Crystal record: Ti2SeO (P-62m)

This crystal was derived from TiS (P-6m2) by replacing S by O, then replacing 50% of the O by Se in an ordered pattern.

Our DFT code relaxed the cell in r2SCAN, with our DFT code's soft PAW datasets, plane waves to 500 eV, Gaussian smearing of 0.1 eV. A copy was also relaxed with the hybrid HSE06 (our DFT code), PBEsol (our DFT code) and the machine-learned potential MACE-MPA-0.

Computing times, on virtual CPUs of a shared AMD EPYC server
Method | k-points | One run
r2SCAN (our DFT code) | 7×7×5 | 41 s on 1 CPU
r2SCAN (VASP) | 7×7×5 | not given
PBEsol (our DFT code) | 7×7×5 | 34 s on 1 CPU
LAK (VASP) | 7×7×5 | not given
HSE06 (our DFT code) | 7×7×5 | 85 s on 8 CPUs
MACE-MPA-0 | n/a | under 1 s on 1 CPU
PBEsol+DMFT (w2dynamics) | 8×8×6 | not given
One run is the wall time to compute the 12-atom cell from scratch, at fixed geometry with those k-points, plus any analysis of its bands, orbitals and charges, which differs between methods. DMFT's k-points and times are for primitive cells, which can have fewer atoms, and one run covers its bands and all the iterations of its loop.

A machine-learned potential finds that this structure, once disturbed, distorts and gains at least 216 meV per atom. HSE06 tends to make a metal's bands too wide and its moments too large, so a GGA is often nearer to measurement. The density of states is a broadened average over interpolated bands, and can be 20% or more from the value at the Fermi level itself.

The crystal is hexagonal (P-62m). Its primitive cell in fractional coordinates:
a, b, c = 5.472, 5.472, 6.35 Å; α, β, γ = 90°, 90°, 120°
Se 0.6667 0.6667 0.75
Se 0 0.3333 0.25
Se 0.3333 0 0.25
O 0.6667 0.6667 0.25
O 0 0.3333 0.75
O 0.3333 0 0.75
Ti 0.0105 0.0105 0.9858
Ti 0.0105 0.0105 0.5142
Ti 0.3229 0.6667 0.9858
Ti 0.3229 0.6667 0.5142
Ti 0.6667 0.3229 0.9858
Ti 0.6667 0.3229 0.5142

At 0 K, r2SCAN finds it unstable, with imaginary vibration at the zone centre (down to 265i cm⁻¹).

Property | r2SCAN | HSE06 | PBEsol | MACE-MPA-0
Formation energy (eV/atom) | −1.529 | −1.445 | −1.473 | −1.336
Volume per atom (Å³) | 13.72 | 13.46 | 13.36 | 14.03
Density of states within 0.4 eV of E_F (states/eV per atom) | 0.24 | 0.10 | 0.30 | n/a

It has no band gap in r2SCAN, and the states at the Fermi level are mainly Ti d. It has none in HSE06 either. Dynamical mean-field theory (PBEsol+DMFT in w2dynamics; U = 4.6 eV and J = 0.57 eV on Ti d; a static U of 8 eV on O p and 3 eV on Se p) describes the paramagnet at 600 K. Such results depend on U and J, and some true Mott insulators stay metals. The paramagnet is a Fermi liquid. It has a mass enhancement of 1.3 and no large unscreened d moment.